Relaxed structures: Sc4RuCo

Biaxial strain was applied to Sc4RuCo in the (001) plane. Positive strain is tensile. The atoms and the rest of the lattice relaxed, so that the only stress is the imposed one.

Sc4RuCo (P4/mmm), +0.5% biaxial strain in the (001) plane, spin-polarized, relaxed in PBEsol (VASP):
{"group": "P4/mmm", "cell": {"a": 3.164, "c": 11.344}, "sites": [["Co", "1a", 0, 0, 0], ["Ru", "1d", 0.5, 0.5, 0.5], ["Sc", "2g", 0, 0, 0.3655], ["Sc", "2h", 0.5, 0.5, 0.1298]]}

Sc4RuCo (P4/mmm), +1% biaxial strain in the (001) plane, spin-polarized, relaxed in PBEsol (VASP):
{"group": "P4/mmm", "cell": {"a": 3.18, "c": 11.271}, "sites": [["Co", "1a", 0, 0, 0], ["Ru", "1d", 0.5, 0.5, 0.5], ["Sc", "2g", 0, 0, 0.3652], ["Sc", "2h", 0.5, 0.5, 0.1301]]}

Sc4RuCo (P4/mmm), +1.5% biaxial strain in the (001) plane, spin-polarized, relaxed in PBEsol (VASP):
{"group": "P4/mmm", "cell": {"a": 3.196, "c": 11.191}, "sites": [["Co", "1a", 0, 0, 0], ["Ru", "1d", 0.5, 0.5, 0.5], ["Sc", "2g", 0, 0, 0.3648], ["Sc", "2h", 0.5, 0.5, 0.1305]]}

Sc4RuCo (P4/mmm), +1.5% biaxial strain in the (001) plane, other dimensions held, spin-polarized, relaxed in PBEsol (VASP):
{"group": "P4/mmm", "cell": {"a": 3.196, "c": 11.405}, "sites": [["Co", "1a", 0, 0, 0], ["Ru", "1d", 0.5, 0.5, 0.5], ["Sc", "2g", 0, 0, 0.3665], ["Sc", "2h", 0.5, 0.5, 0.1292]]}
